Crystal record: AlInGa2O4F4 (Amm2)

This crystal was modelled from GaSF (P3m1) by replacing 25% of the Ga by Al in an ordered pattern, then replacing S by O, then replacing 33.3% of the Ga by In in an ordered pattern.

We optimised the atoms and lattice with plane-wave PBEsol in our DFT code, keeping the symmetry. For comparison we relaxed it with the hybrid HSE06 (our DFT code) and the hybrid HISS+SOC (our DFT code).

Computing times, on virtual CPUs of a shared AMD EPYC server
Method | k-points | One run
PBEsol (our DFT code) | 7×5×5 | 38 s on 1 CPU
r2SCAN (our DFT code) | 7×5×5 | 41 s on 1 CPU
HSE06 (our DFT code) | 4×3×3 | 76 s on 1 CPU
HISS+SOC (our DFT code) | 4×3×3 | 3.1 min on 4 CPUs
One run is the wall time to compute the 12-atom cell from scratch, at fixed geometry with those k-points, plus any analysis of its bands, orbitals and charges, which differs between methods. Semilocal runs correct the energies, forces and stresses of HSE06 (our DFT code) and HISS+SOC (our DFT code) for a coarse k-mesh, and a single run's time leaves them out.

HISS is a doubly range-separated hybrid on PBE, with exact exchange only at middle range. The HSE06 k-mesh is coarse, which can put its gap about 0.05 eV off.

data_AlInGa2O4F4
_symmetry_space_group_name_H-M 'Amm2'
_symmetry_Int_Tables_number 38
_cell_length_a 3.877
_cell_length_b 6.765
_cell_length_c 11.084
_cell_angle_alpha 90
_cell_angle_beta 90
_cell_angle_gamma 90
loop_
_atom_site_label
_atom_site_fract_x
_atom_site_fract_y
_atom_site_fract_z
F1 0.5 0 0.0145
F2 0.5 0 0.4405
F3 0.5 0.2535 0.2394
O1 0 0 0.177
O2 0 0 0.6822
O3 0 0.2785 0.4235
Al1 0 0 0.011
In1 0 0 0.5011
Ga1 0 0.2509 0.2574

Method | Band gap (eV) | Formation energy (eV/atom) | Volume per atom (Å³) | Bulk modulus (GPa)
PBEsol | 1.87 | −2.300 | 12.11 | 122
HSE06 | 3.99 | −2.391 | 12.14 | n/a
HISS+SOC | 5.27 | n/a | 11.96 | n/a

In PBEsol the gap is indirect; the valence edge is mainly O p and F p; the conduction edge is mainly Ga s, In s and O s. VdW-DF2 in the program VASP disagrees on the volume per atom, giving 13.06 Å³.

At 0 K, PBEsol finds no imaginary vibration at the zone centre, though vdW-DF2 in the program VASP finds it unstable, with imaginary vibration at the zone centre (down to 146i cm⁻¹). Its PBEsol energy of mixing from AlGa3O4F4 and AlIn3O4F4 in the P3m1 structure is +26 meV/atom.